Relaxed structures: SrSiO3

In SrSiO3, one Si atom in 8 was replaced by Mn, Zn or Cd. All runs used one cell of 40 atoms, in which the atoms and the lattice relaxed.

SrSiO3 (Pm-3m), relaxed in r2SCAN+rVV10:
{"group": "Pm-3m", "cell": {"a": 3.649}, "sites": [["O", "3c", 0, 0.5, 0.5], ["Si", "1b", 0.5, 0.5, 0.5], ["Sr", "1a", 0, 0, 0]]}

SrSiO3 (Pm-3m), relaxed in r2SCANh:
{"group": "Pm-3m", "cell": {"a": 3.648}, "sites": [["O", "3c", 0, 0.5, 0.5], ["Si", "1b", 0.5, 0.5, 0.5], ["Sr", "1a", 0, 0, 0]]}

Mn substituting for Si in SrSiO3 (Pm-3m), 1 in 8, spin-polarized, relaxed in r2SCAN:
{"group": "Pm-3m", "cell": {"a": 7.352}, "sites": [["Mn", "1b", 0.5, 0.5, 0.5], ["O", "6e", 0, 0, 0.2494], ["O", "6f", 0.2411, 0.5, 0.5], ["O", "12h", 0, 0.2487, 0.5], ["Si", "1a", 0, 0, 0], ["Si", "3c", 0, 0.5, 0.5], ["Si", "3d", 0, 0, 0.5], ["Sr", "8g", 0.2492, 0.2492, 0.2492]]}

Mn substituting for Si in SrSiO3 (Pm-3m), 1 in 8, spin-polarized, relaxed in PBEsol:
{"group": "Pm-3m", "cell": {"a": 7.337}, "sites": [["Mn", "1b", 0.5, 0.5, 0.5], ["O", "6e", 0, 0, 0.2495], ["O", "6f", 0.2418, 0.5, 0.5], ["O", "12h", 0, 0.2489, 0.5], ["Si", "1a", 0, 0, 0], ["Si", "3c", 0, 0.5, 0.5], ["Si", "3d", 0, 0, 0.5], ["Sr", "8g", 0.2494, 0.2494, 0.2494]]}

Mn substituting for Si in SrSiO3 (Pm-3m), 1 in 8, spin-polarized, relaxed in r2SCANh:
{"group": "Pm-3m", "cell": {"a": 7.331}, "sites": [["Mn", "1b", 0.5, 0.5, 0.5], ["O", "6e", 0, 0, 0.2494], ["O", "6f", 0.2416, 0.5, 0.5], ["O", "12h", 0, 0.2488, 0.5], ["Si", "1a", 0, 0, 0], ["Si", "3c", 0, 0.5, 0.5], ["Si", "3d", 0, 0, 0.5], ["Sr", "8g", 0.2491, 0.2491, 0.2491]]}

Mn substituting for Si in SrSiO3 (Pm-3m), 1 in 8, spin-polarized, relaxed in HSE06:
{"group": "Pm-3m", "cell": {"a": 7.333}, "sites": [["Mn", "1b", 0.5, 0.5, 0.5], ["O", "6e", 0, 0, 0.2494], ["O", "6f", 0.242, 0.5, 0.5], ["O", "12h", 0, 0.2488, 0.5], ["Si", "1a", 0, 0, 0], ["Si", "3c", 0, 0.5, 0.5], ["Si", "3d", 0, 0, 0.5], ["Sr", "8g", 0.249, 0.249, 0.249]]}

Zn substituting for Si in SrSiO3 (Pm-3m), 1 in 8, spin-polarized, relaxed in r2SCAN:
{"group": "Pm-3m", "cell": {"a": 7.426}, "sites": [["O", "6e", 0, 0, 0.2756], ["O", "6f", 0.2531, 0.5, 0.5], ["O", "12h", 0, 0.2576, 0.5], ["Si", "1b", 0.5, 0.5, 0.5], ["Si", "3c", 0, 0.5, 0.5], ["Si", "3d", 0, 0, 0.5], ["Sr", "8g", 0.2492, 0.2492, 0.2492], ["Zn", "1a", 0, 0, 0]]}

Zn substituting for Si in SrSiO3 (Pm-3m), 1 in 8, spin-polarized, relaxed in PBEsol:
{"group": "Pm-3m", "cell": {"a": 7.41}, "sites": [["O", "6e", 0, 0, 0.2742], ["O", "6f", 0.2528, 0.5, 0.5], ["O", "12h", 0, 0.257, 0.5], ["Si", "1b", 0.5, 0.5, 0.5], ["Si", "3c", 0, 0.5, 0.5], ["Si", "3d", 0, 0, 0.5], ["Sr", "8g", 0.2488, 0.2488, 0.2488], ["Zn", "1a", 0, 0, 0]]}

Cd substituting for Si in SrSiO3 (Pm-3m), 1 in 8, spin-polarized, relaxed in r2SCAN:
{"group": "C2", "cell": {"a": 10.941, "b": 11.058, "c": 7.536, "beta": 91.38}, "sites": [["Cd", "2a", 0, 0.7538, 0], ["O", "4c", 0.0038, 0.2476, 0.2479], ["O", "4c", 0.0162, 0.76, 0.3047], ["O", "4c", 0.1131, 0.3789, 0.5192], ["O", "4c", 0.116, 0.3519, 0.9969], ["O", "4c", 0.1172, 0.122, 0.0044], ["O", "4c", 0.1184, 0.1487, 0.5019], ["O", "4c", 0.1217, 0.6121, 0.5305], ["O", "4c", 0.1478, 0.8961, 0.9816], ["O", "4c", 0.149, 0.5979, 0.0019], ["O", "4c", 0.1534, 0.8998, 0.5134], ["O", "4c", 0.2389, 0.5047, 0.2962], ["O", "4c", 0.2424, 0.0004, 0.2585], ["Si", "2a", 0, 0.2493, 0], ["Si", "2b", 0, 0.2477, 0.5], ["Si", "2b", 0, 0.6997, 0.5], ["Si", "4c", 0.2216, 0.4884, 0.5174], ["Si", "4c", 0.2258, 0.0178, 0.0389], ["Sr", "4c", 0.0057, 0.4792, 0.2223], ["Sr", "4c", 0.0097, 0.0073, 0.725], ["Sr", "4c", 0.2395, 0.2446, 0.7534], ["Sr", "4c", 0.2399, 0.262, 0.253]]}

Cd substituting for Si in SrSiO3 (Pm-3m), 1 in 8, spin-polarized, relaxed in PBEsol:
{"group": "C2", "cell": {"a": 10.81, "b": 10.922, "c": 7.451, "beta": 90.68}, "sites": [["Cd", "2b", 0, 0.2505, 0.5], ["O", "4c", 0.0007, 0.7473, 0.7516], ["O", "4c", 0.0035, 0.2586, 0.7961], ["O", "4c", 0.1162, 0.8781, 0.0086], ["O", "4c", 0.1163, 0.8546, 0.4977], ["O", "4c", 0.1179, 0.6235, 0.5039], ["O", "4c", 0.1206, 0.6424, 0.9976], ["O", "4c", 0.1246, 0.1147, 0.0101], ["O", "4c", 0.1439, 0.1017, 0.5066], ["O", "4c", 0.1459, 0.3931, 0.4928], ["O", "4c", 0.1465, 0.394, 0.9973], ["O", "4c", 0.2449, 0.0045, 0.7778], ["O", "4c", 0.2486, 0.006, 0.2435], ["Si", "2a", 0, 0.2054, 0], ["Si", "2a", 0, 0.748, 0], ["Si", "2b", 0, 0.7465, 0.5], ["Si", "4c", 0.2311, 0.5161, 0.5289], ["Si", "4c", 0.2321, 0.9913, 0.0072], ["Sr", "4c", 0.0043, 0.9831, 0.73], ["Sr", "4c", 0.0077, 0.5006, 0.2278], ["Sr", "4c", 0.2449, 0.7479, 0.2486], ["Sr", "4c", 0.2451, 0.761, 0.7543]]}

Cd substituting for Si in SrSiO3 (Pm-3m), 1 in 8, spin-polarized, relaxed in r2SCAN+rVV10:
{"group": "C2", "cell": {"a": 10.88, "b": 10.986, "c": 7.5, "beta": 91.21}, "sites": [["Cd", "2a", 0, 0.7524, 0], ["O", "4c", 0.0032, 0.2477, 0.2483], ["O", "4c", 0.0148, 0.7608, 0.303], ["O", "4c", 0.1137, 0.3789, 0.5169], ["O", "4c", 0.1166, 0.3534, 0.997], ["O", "4c", 0.1177, 0.1222, 0.004], ["O", "4c", 0.1192, 0.1469, 0.5008], ["O", "4c", 0.1225, 0.6133, 0.5267], ["O", "4c", 0.1468, 0.8949, 0.9835], ["O", "4c", 0.1478, 0.5988, 0.0037], ["O", "4c", 0.1517, 0.8986, 0.5126], ["O", "4c", 0.2411, 0.5037, 0.2929], ["O", "4c", 0.244, 0.0007, 0.2579], ["Si", "2a", 0, 0.2494, 0], ["Si", "2b", 0, 0.2473, 0.5], ["Si", "2b", 0, 0.7018, 0.5], ["Si", "4c", 0.2234, 0.4893, 0.5159], ["Si", "4c", 0.2272, 0.0166, 0.0367], ["Sr", "4c", 0.0054, 0.4803, 0.2242], ["Sr", "4c", 0.0085, 0.0064, 0.7269], ["Sr", "4c", 0.2404, 0.2452, 0.7526], ["Sr", "4c", 0.2408, 0.261, 0.2525]]}

Cd substituting for Si in SrSiO3 (Pm-3m), 1 in 8, spin-polarized, relaxed in r2SCANh:
{"group": "C2", "cell": {"a": 10.917, "b": 11.031, "c": 7.52, "beta": 91.39}, "sites": [["Cd", "2a", 0, 0.7539, 0], ["O", "4c", 0.0035, 0.2477, 0.2476], ["O", "4c", 0.016, 0.7598, 0.3048], ["O", "4c", 0.1129, 0.3788, 0.5191], ["O", "4c", 0.116, 0.352, 0.9971], ["O", "4c", 0.1173, 0.122, 0.0048], ["O", "4c", 0.1183, 0.1489, 0.5016], ["O", "4c", 0.1216, 0.612, 0.53], ["O", "4c", 0.1478, 0.8962, 0.9822], ["O", "4c", 0.1491, 0.5979, 0.0019], ["O", "4c", 0.1537, 0.9, 0.5143], ["O", "4c", 0.2396, 0.5041, 0.297], ["O", "4c", 0.2426, 0.0003, 0.2587], ["Si", "2a", 0, 0.2494, 0], ["Si", "2b", 0, 0.2478, 0.5], ["Si", "2b", 0, 0.6998, 0.5], ["Si", "4c", 0.2211, 0.4884, 0.5178], ["Si", "4c", 0.2259, 0.0177, 0.0392], ["Sr", "4c", 0.006, 0.4794, 0.2222], ["Sr", "4c", 0.0096, 0.0076, 0.7253], ["Sr", "4c", 0.2394, 0.2445, 0.7536], ["Sr", "4c", 0.2399, 0.2618, 0.2528]]}

Cd substituting for Si in SrSiO3 (Pm-3m), 1 in 8, spin-polarized, relaxed in HSE06:
{"group": "C2", "cell": {"a": 10.955, "b": 11.073, "c": 7.544, "beta": 91.52}, "sites": [["Cd", "2a", 0, 0.7552, 0], ["O", "4c", 0.0043, 0.2475, 0.2469], ["O", "4c", 0.0202, 0.7592, 0.3068], ["O", "4c", 0.1123, 0.3785, 0.5216], ["O", "4c", 0.1158, 0.3512, 0.9968], ["O", "4c", 0.117, 0.1218, 0.0045], ["O", "4c", 0.1177, 0.1501, 0.5027], ["O", "4c", 0.1207, 0.611, 0.5385], ["O", "4c", 0.1484, 0.8969, 0.9777], ["O", "4c", 0.1497, 0.5973, 0.998], ["O", "4c", 0.1555, 0.9014, 0.5197], ["O", "4c", 0.2359, 0.5064, 0.2995], ["O", "4c", 0.2391, 0.9978, 0.259], ["Si", "2a", 0, 0.2492, 0], ["Si", "2b", 0, 0.2484, 0.5], ["Si", "2b", 0, 0.6986, 0.5], ["Si", "4c", 0.2196, 0.4881, 0.5193], ["Si", "4c", 0.2252, 0.0177, 0.0401], ["Sr", "4c", 0.0062, 0.4783, 0.2206], ["Sr", "4c", 0.0105, 0.0091, 0.724], ["Sr", "4c", 0.238, 0.244, 0.7544], ["Sr", "4c", 0.2384, 0.2624, 0.2527]]}
